Trigonal V2WS4Te2 from first principles

This crystal was built from Ta2MoS4Te2 (P3m1) by replacing Mo by W, then replacing Ta by V.

VASP relaxed the cell in rev-vdW-DF2, with PBE PAW potentials (S, V_sv, Te, W_sv), a 500 eV cutoff, Gaussian smearing of 0.1 eV. That geometry also served for r2SCAN+D3(BJ) (GPAW).

Computing times, on virtual CPUs of a shared Intel Xeon server
Method | k-points | One run
rev-vdW-DF2 (VASP) | 10×10×2 | not given
r2SCAN+D3(BJ) (GPAW) | 10×10×2 | 6.1 min on 8 CPUs
PBEsol+DMFT (w2dynamics) | 12×12×2 | not given
One run is the wall time to compute the 9-atom cell from scratch, at fixed geometry with those k-points, plus any analysis of its bands, orbitals and charges, which differs between methods. DMFT's k-points and times are for primitive cells, which can have fewer atoms, and one run covers its bands and all the iterations of its loop.

A machine-learned potential finds that this structure, once disturbed, distorts and gains at least 18 meV per atom. The formation energy's elemental references include the S8 molecule. The density of states is a broadened average over interpolated bands, and can be 20% or more from the value at the Fermi level itself. The spins were started parallel, and another order may lie lower.

The crystal is trigonal (P3m1). Its primitive cell in POSCAR format:
V2WS4Te2
1.0
3.2808 0 0
-1.6404 2.8413 0
0 0 19.4491
S W Te V
4 1 2 2
Direct
0 0 0.2343
0 0 0.3834
0.3333 0.6667 0.0828
0.3333 0.6667 0.9333
0 0 0.6417
0.3333 0.6667 0.5413
0.3333 0.6667 0.7418
0 0 0.0086
0.3333 0.6667 0.3084

Formation energy (eV/atom): rev-vdW-DF2 gives −0.645
Spin moment per atom (μB): rev-vdW-DF2 gives 0.16, r2SCAN+D3(BJ) gives 0.23
Volume per atom (Å³): rev-vdW-DF2 gives 20.14
Density of states at E_F (states/eV per atom): rev-vdW-DF2 gives 0.53, r2SCAN+D3(BJ) gives 0.31

It has no band gap in rev-vdW-DF2, and the states at the Fermi level are mainly V d. r2SCAN-L in the program VASP has no result, as it failed a test of convergence. The hybrid HSE06+D3(BJ) in the program VASP has no result, as it failed a test of convergence. Dynamical mean-field theory (PBEsol+DMFT in w2dynamics; U = 4.9 eV and J = 0.64 eV on V d; a static U of 3 eV on S p and 2 eV on Te p) describes the paramagnet at 600 K. Such results depend on U and J, and some true Mott insulators stay metals. The paramagnet is a metal whose quasiparticles are damped, so its mass enhancement is rough. It has a mass enhancement of 1.5 and no large unscreened d moment.